Relaxed structures: Ga2AlAs2Sb

One point defect at a time was put into Ga2AlAs2Sb: Sb-on-As antisite (site 3 of 4); As vacancy (site 4 of 4). The perfect cell has 24 atoms. Its lattice was held, and the atoms relaxed.

Ga2AlAs2Sb (Pm), relaxed in optPBE-vdW (VASP):
{"group": "Pm", "cell": {"a": 7.254, "b": 4.185, "c": 10.258, "beta": 90.05}, "sites": [["Al", "1a", 0.6652, 0, 0.6558], ["Al", "1b", 0.1695, 0.5, 0.6634], ["As", "1a", 0.3333, 0, 0.5854], ["As", "1b", 0.1715, 0.5, 0.9096], ["As", "1b", 0.4958, 0.5, 0.2576], ["As", "1b", 0.8342, 0.5, 0.5841], ["Ga", "1a", 0.0135, 0, 0.9893], ["Ga", "1a", 0.3419, 0, 0.3415], ["Ga", "1b", 0.4878, 0.5, 0.011], ["Ga", "1b", 0.8216, 0.5, 0.338], ["Sb", "1a", 0.0021, 0, 0.2482], ["Sb", "1a", 0.6636, 0, 0.9161]]}

A neutral Sb-on-As antisite (site 3 of 4) in Ga2AlAs2Sb (Pm), 24-atom cell, relaxed in r2SCAN (VASP):
24
Lattice="-7.1397 -4.122 0.0007 7.1397 -4.122 -0.0007 -0.001 -4.122 10.0967" pbc="T T T"
Ga 3.472 -2.061 0.124
Sb 0.025 -8.237 2.512
Sb 0.025 -4.129 2.512
As -3.601 -6.183 2.611
Sb 3.548 -6.183 2.575
Ga -1.276 -6.183 3.422
Ga 5.969 -6.183 3.44
Ga -4.729 -4.198 3.498
Ga 2.411 -4.046 3.497
As 2.368 -8.259 5.939
As -1.188 -6.183 5.894
As 5.972 -6.183 5.888
As 2.368 -4.107 5.939
Al -2.386 -8.256 6.6
Al -2.386 -4.11 6.6
Al -5.948 -6.183 6.725
Al 1.204 -6.183 6.697
As 1.183 -10.305 9.182
Sb -2.394 -8.267 9.227
Sb 4.746 -8.221 9.226
As 1.223 -6.183 9.191
Ga -7.043 -8.255 9.999
Ga 0.097 -8.233 9.998
Ga 3.465 -10.305 10.058

A neutral Sb-on-As antisite (site 3 of 4) in Ga2AlAs2Sb (Pm), 24-atom cell, relaxed in PBEsol (VASP):
24
Lattice="-7.127 -4.1171 -0.0005 7.127 -4.1171 0.0005 0.0008 -4.1171 10.0794" pbc="T T T"
Ga 3.463 -2.059 0.13
Sb 0.025 -8.224 2.504
Sb 0.025 -4.127 2.504
As -3.595 -6.176 2.608
Sb 3.54 -6.176 2.569
Ga -1.274 -6.176 3.415
Ga 5.959 -6.176 3.425
Ga -4.721 -4.193 3.49
Ga 2.406 -4.042 3.49
As 2.365 -8.249 5.929
As -1.183 -6.176 5.883
As 5.966 -6.176 5.87
As 2.365 -4.103 5.929
Al -2.378 -8.248 6.588
Al -2.378 -4.103 6.588
Al -5.936 -6.176 6.714
Al 1.205 -6.176 6.688
As 1.182 -10.293 9.173
Sb -2.389 -8.26 9.214
Sb 4.738 -8.208 9.215
As 1.222 -6.176 9.182
Ga 3.462 -10.293 10.042
Ga -7.029 -8.244 9.98
Ga 0.098 -8.224 9.981

A neutral Sb-on-As antisite (site 3 of 4) in Ga2AlAs2Sb (Pm), 24-atom cell, relaxed in optPBE-vdW (VASP):
24
Lattice="-7.254 -4.1847 0.0033 7.254 -4.1847 -0.0033 -0.0047 -4.1847 10.2578" pbc="T T T"
Ga 3.531 -2.092 0.119
Sb 0.024 -8.364 2.551
Sb 3.601 -6.277 2.613
Sb 0.023 -4.19 2.551
As -3.657 -6.277 2.653
Ga -1.293 -6.277 3.477
Ga 6.058 -6.277 3.491
Ga -4.809 -4.26 3.555
Ga 2.445 -4.109 3.552
As 2.406 -8.385 6.039
As -1.208 -6.277 5.996
As 6.065 -6.277 5.985
As 2.406 -4.17 6.039
Al -2.426 -8.381 6.711
Al -2.426 -4.173 6.711
Al -6.045 -6.277 6.836
Al 1.223 -6.277 6.804
As 1.198 -10.462 9.324
As 1.239 -6.277 9.33
Sb -2.435 -8.392 9.369
Sb 4.819 -8.347 9.366
Ga 3.52 -10.462 10.216
Ga -7.163 -8.381 10.16
Ga 0.091 -8.358 10.157

A neutral As vacancy (site 4 of 4) in Ga2AlAs2Sb (Pm), 24-atom cell, spin-polarized, relaxed in r2SCAN (VASP):
23
Lattice="-7.1397 -4.122 0.0007 7.1397 -4.122 -0.0007 -0.001 -4.122 10.0967" pbc="T T T"
Ga -3.609 -6.183 0.062
Ga 3.616 -6.183 0.085
As -3.609 -6.183 2.549
Sb -0.178 -8.443 2.623
As 3.491 -6.183 2.636
Sb -0.178 -3.923 2.623
Ga -1.247 -6.183 3.319
Ga -4.815 -4.147 3.336
Ga 2.325 -4.097 3.336
Ga 5.523 -6.183 4.174
As 2.379 -8.224 5.838
As -1.17 -6.183 5.798
As 2.379 -4.142 5.838
Al -2.317 -8.339 6.345
Al -2.317 -4.027 6.345
Al 1.183 -6.183 6.695
Al -5.385 -6.183 6.965
Sb -2.345 -8.287 9.067
Sb 4.794 -8.201 9.067
As 1.25 -6.183 9.184
As 1.255 -10.305 9.372
Ga 0.071 -8.174 10.058
Ga 0.071 -4.192 10.058

A neutral As vacancy (site 4 of 4) in Ga2AlAs2Sb (Pm), 24-atom cell, spin-polarized, relaxed in PBEsol (VASP):
23
Lattice="-7.127 -4.1171 -0.0005 7.127 -4.1171 0.0005 0.0008 -4.1171 10.0794" pbc="T T T"
Ga -3.597 -6.176 0.062
Ga 3.613 -6.176 0.088
As -3.585 -6.176 2.543
Sb -0.192 -8.472 2.622
As 3.493 -6.176 2.643
Sb -0.192 -3.879 2.622
Ga -1.223 -6.176 3.312
Ga -4.814 -4.15 3.322
Ga 2.313 -4.084 3.323
Ga 5.477 -6.176 4.251
As 2.383 -8.214 5.821
As -1.172 -6.176 5.788
As 2.383 -4.138 5.821
Al -2.287 -8.362 6.298
Al -2.287 -3.99 6.298
Al 1.182 -6.176 6.675
Al -5.372 -6.176 6.966
Sb -2.344 -8.277 9.026
Sb 4.783 -8.191 9.026
As 1.255 -6.176 9.171
As 1.248 -10.293 9.392
Ga 0.061 -8.156 10.043
Ga 0.061 -4.196 10.043

A neutral As vacancy (site 4 of 4) in Ga2AlAs2Sb (Pm), 24-atom cell, spin-polarized, relaxed in optPBE-vdW (VASP):
23
Lattice="-7.254 -4.1847 0.0033 7.254 -4.1847 -0.0033 -0.0047 -4.1847 10.2578" pbc="T T T"
Ga -3.66 -6.277 0.06
Ga 3.683 -6.277 0.088
As -3.641 -6.277 2.587
Sb -0.186 -8.625 2.654
As 3.576 -6.277 2.695
Sb -0.186 -3.929 2.654
Ga -1.228 -6.277 3.349
Ga -4.903 -4.21 3.374
Ga 2.351 -4.159 3.371
Ga 5.554 -6.277 4.41
As 2.411 -8.358 5.928
As -1.179 -6.277 5.88
As 2.411 -4.196 5.928
Al -2.359 -8.439 6.446
Al -2.359 -4.115 6.446
Al 1.209 -6.277 6.793
Al -5.531 -6.277 7.061
Sb -2.383 -8.412 9.197
Sb 4.871 -8.327 9.193
As 1.275 -6.277 9.315
As 1.278 -10.462 9.519
Ga 0.068 -8.297 10.211
Ga 0.068 -4.257 10.211
